Relaxed structures: GaAlNAs

In GaAlNAs, a fraction x of the Al atoms was replaced by In. Every composition used one cell of 8 atoms with 2 of these sites, and the atoms and the lattice relaxed.

GaAlNAs (Pmn21), relaxed in vdW-DF3-opt2 (Quantum ESPRESSO):
{"group": "Pmn2_1", "cell": {"a": 3.499, "b": 7.383, "c": 4.892}, "sites": [["Al", "2a", 0, 0.5817, 0.0519], ["As", "2a", 0, 0.8569, 0.7644], ["Ga", "2a", 0, 0.1687, 0.9337], ["N", "2a", 0, 0.4133, 0.75]]}

GaAlNAs (Pmn21), relaxed in vdW-DF-cx (SIESTA):
{"group": "Pmn2_1", "cell": {"a": 3.51, "b": 7.412, "c": 4.907}, "sites": [["Al", "2a", 0, 0.5816, 0.052], ["As", "2a", 0, 0.8565, 0.7652], ["Ga", "2a", 0, 0.1693, 0.9331], ["N", "2a", 0, 0.4133, 0.7497]]}

Ga2AlInN2As2 (Pm), relaxed in r2SCAN (our DFT code):
{"group": "Pm", "cell": {"a": 5.113, "b": 3.641, "c": 7.373, "beta": 91.29}, "sites": [["Al", "1b", 0.5461, 0.5, 0.5959], ["As", "1a", 0.7425, 0, 0.1279], ["As", "1b", 0.244, 0.5, 0.8572], ["Ga", "1a", 0.9426, 0, 0.8341], ["Ga", "1b", 0.4512, 0.5, 0.1619], ["In", "1a", 0.0515, 0, 0.4101], ["N", "1a", 0.7262, 0, 0.6099], ["N", "1b", 0.2959, 0.5, 0.403]]}

Ga2AlInN2As2 (Pm), relaxed in PBEsol (our DFT code):
{"group": "Pm", "cell": {"a": 5.102, "b": 3.628, "c": 7.379, "beta": 91.27}, "sites": [["Al", "1b", 0.5483, 0.5, 0.5956], ["As", "1a", 0.7435, 0, 0.1273], ["As", "1b", 0.2462, 0.5, 0.858], ["Ga", "1a", 0.9415, 0, 0.8329], ["Ga", "1b", 0.4487, 0.5, 0.1632], ["In", "1a", 0.0511, 0, 0.4103], ["N", "1a", 0.726, 0, 0.6087], ["N", "1b", 0.2947, 0.5, 0.404]]}

Ga2AlInN2As2 (Pm), relaxed in vdW-DF3-opt2 (Quantum ESPRESSO):
{"group": "Pm", "cell": {"a": 5.142, "b": 3.648, "c": 7.43, "beta": 91.21}, "sites": [["Al", "1b", 0.5476, 0.5, 0.5956], ["As", "1a", 0.7438, 0, 0.1274], ["As", "1b", 0.2464, 0.5, 0.8576], ["Ga", "1a", 0.9418, 0, 0.8326], ["Ga", "1b", 0.4491, 0.5, 0.1632], ["In", "1a", 0.0509, 0, 0.4102], ["N", "1a", 0.7252, 0, 0.6086], ["N", "1b", 0.295, 0.5, 0.4047]]}

Ga2AlInN2As2 (Pm), relaxed in HSE06 (our DFT code):
{"group": "Pm", "cell": {"a": 5.105, "b": 3.638, "c": 7.384, "beta": 91.31}, "sites": [["Al", "1b", 0.5461, 0.5, 0.5952], ["As", "1a", 0.7437, 0, 0.1283], ["As", "1b", 0.2451, 0.5, 0.8573], ["Ga", "1a", 0.9415, 0, 0.8334], ["Ga", "1b", 0.4502, 0.5, 0.1629], ["In", "1a", 0.0516, 0, 0.4106], ["N", "1a", 0.7275, 0, 0.6088], ["N", "1b", 0.2942, 0.5, 0.4034]]}

Ga2AlInN2As2 (Pm), relaxed in vdW-DF-cx (SIESTA):
{"group": "Pm", "cell": {"a": 5.158, "b": 3.662, "c": 7.46, "beta": 91.23}, "sites": [["Al", "1b", 0.5477, 0.5, 0.5955], ["As", "1a", 0.7447, 0, 0.1281], ["As", "1b", 0.2474, 0.5, 0.8569], ["Ga", "1a", 0.9419, 0, 0.8326], ["Ga", "1b", 0.4486, 0.5, 0.1632], ["In", "1a", 0.0504, 0, 0.4107], ["N", "1a", 0.7251, 0, 0.6085], ["N", "1b", 0.2941, 0.5, 0.4044]]}

GaInNAs (Pmn21), relaxed in PBEsol (our DFT code):
{"group": "Pmn2_1", "cell": {"a": 3.764, "b": 7.472, "c": 5.297}, "sites": [["As", "2a", 0, 0.8733, 0.7299], ["Ga", "2a", 0, 0.1613, 0.9513], ["In", "2a", 0, 0.6045, 0.0481], ["N", "2a", 0, 0.3869, 0.7708]]}

GaInNAs (Pmn21), relaxed in vdW-DF3-opt2 (Quantum ESPRESSO):
{"group": "Pmn2_1", "cell": {"a": 3.789, "b": 7.527, "c": 5.336}, "sites": [["As", "2a", 0, 0.873, 0.7298], ["Ga", "2a", 0, 0.1614, 0.9511], ["In", "2a", 0, 0.6041, 0.0482], ["N", "2a", 0, 0.3872, 0.7708]]}

GaInNAs (Pmn21), relaxed in HSE06 (our DFT code):
{"group": "Pmn2_1", "cell": {"a": 3.771, "b": 7.48, "c": 5.306}, "sites": [["As", "2a", 0, 0.8723, 0.7297], ["Ga", "2a", 0, 0.1611, 0.9513], ["In", "2a", 0, 0.6039, 0.0481], ["N", "2a", 0, 0.3867, 0.7709]]}
